Computed properties of MnBiSeS (P3m1)

MnBiSeS was derived from TiMoSeS (P3m1; itself made from VSe by substitution) by replacing Ti by Mn, then replacing Mo by Bi.

How was it computed?
Structure relaxed by PBEsol in the program VASP. Also run on that structure: the hybrid HSE06 (VASP) and MS2 (VASP). Relaxed separately: the machine-learned potential PET-OMat-S.

Computing times, on virtual CPUs of a shared server
Method | k-points | One run
PBEsol (VASP) | 12×12×6 | 2.4 min on 2 CPUs
MS2 (VASP) | 12×12×6 | 8 min on 2 CPUs
HSE06 (VASP) | 7×7×3 | 21 min on 8 CPUs
PET-OMat-S | n/a | under 1 s on 1 CPU
One run is the wall time to compute the 4-atom cell from scratch, at fixed geometry with those k-points, plus any analysis of its bands, orbitals and charges, which differs between methods.

The cell's proportions changed by 23% as it relaxed. A machine-learned potential finds that this structure, once disturbed, distorts and gains at least 98 meV per atom. The density of states is a broadened average over interpolated bands, and can be 20% or more from the value at the Fermi level itself. The formation energy's elemental references include antiferromagnetic fcc Mn and the S8 molecule. The Fermi velocity is from interpolated bands, which at times puts it 10 to 20% too low. Bulk MnBiSeS was computed with parallel spins. At its relaxed geometry under PBEsol, the lower of two antiparallel starts ends within 15 meV per magnetic atom, so the true order is left open.

Where are the atoms?
The crystal is trigonal (P3m1). Its primitive cell in POSCAR format:
MnBiSeS
1.0
1.7043 0 2.9519
1.7043 0 -2.9519
0 8.0327 0
S Mn Se Bi
1 1 1 1
Direct
0.6667 0.3333 0.6704
0 0 0.5131
0.3333 0.6667 0.3297
0 0 0.9868

What does the calculation predict?
Property | Method and value
Formation energy (eV/atom) | PBEsol gives −0.297, PET-OMat-S gives −0.284
Spin moment per atom (μB) | PBEsol gives 0.75, HSE06 gives 1.05, MS2 gives 0.82
Volume per atom (Å³) | PBEsol gives 20.21, PET-OMat-S gives 22.43
Density of states at E_F (states/eV per atom) | PBEsol gives 0.73, MS2 gives 0.67
Mean Fermi velocity (10⁵ m/s) | PBEsol gives 4.0, MS2 gives 4.5

It has no band gap in PBEsol.

What is known of its stability?
At 0 K, PET-OMat-S finds it unstable, with imaginary vibration at the zone centre (down to 37i cm⁻¹).